Relaxed structures: TiO2

The amount of Al in TiO2 was varied, by putting it in place of one Ti atom (site 4 of 4) in cells of 24 and 12 atoms. In each cell the atoms and the lattice relaxed.

TiO2 (C2), relaxed in PBE (VASP):
{"group": "C2", "cell": {"a": 8.719, "b": 13.701, "c": 5.584, "beta": 113.92}, "sites": [["O", "2a", 0, 0.2975, 0], ["O", "2b", 0, 0.3648, 0.5], ["O", "4c", 0.0664, 0.0202, 0.2925], ["O", "4c", 0.1616, 0.1795, 0.7171], ["O", "4c", 0.1765, 0.8679, 0.0216], ["Ti", "2a", 0, 0.944, 0], ["Ti", "2b", 0, 0.0967, 0.5], ["Ti", "4c", 0.1261, 0.3036, 0.8078]]}

Al substituting for Ti (site 4 of 4) in TiO2 (C2), 12.5% Al, spin-polarized, relaxed in PBE (VASP):
24
Lattice="3.4556 -4.0035 -6.9558 -3.8851 3.861 -6.9199 3.848 7.9266 0.0826" pbc="T T T"
Ti 2.421 7.293 -11.996
O 1.073 6.155 -11.804
O 3.881 6.677 -11.078
Ti -1.59 2.436 -10.317
O 2.443 2.985 -9.682
O 0.068 4.879 -9.402
O -0.325 2.054 -9.052
Ti 0.927 3.351 -8.753
O 1.236 3.555 -6.994
O 6.689 3.616 -6.856
Ti 0.782 3.338 -5.211
O -0.659 2.211 -5.127
O 1.156 7.87 -4.596
O 0.375 4.962 -4.471
O 3.138 -0.1 -4.41
O 5.833 5.075 -4.362
O 2.151 2.626 -4.335
Al 3.551 1.627 -4.126
Ti 1.806 9.499 -4.052
Ti 0.561 6.503 -3.53
O 0.783 -0.809 -2.605
O 2.452 9.166 -2.365
O 1.811 6.323 -2.208
Ti 3.053 7.566 -1.705

Al substituting for Ti (site 4 of 4) in TiO2 (C2), 25% Al, spin-polarized, relaxed in PBE (VASP):
12
Lattice="-5.6027 -0.0553 -0.0608 1.682 3.859 -6.8855 1.714 -7.8925 -0.0963" pbc="T T T"
Ti 2.436 -4.525 -5.255
O -0.689 2.299 -4.969
O -1.762 -5.279 -4.475
O 2.07 -2.852 -4.522
O -2.48 -0.114 -4.488
Al -2.075 1.615 -4.191
Ti -3.291 -1.487 -3.517
O 0.743 -0.897 -2.697
O -1.651 1.003 -2.552
O -2.055 -1.828 -2.211
Ti -0.828 -0.519 -1.851
O -0.587 -0.307 -0.089
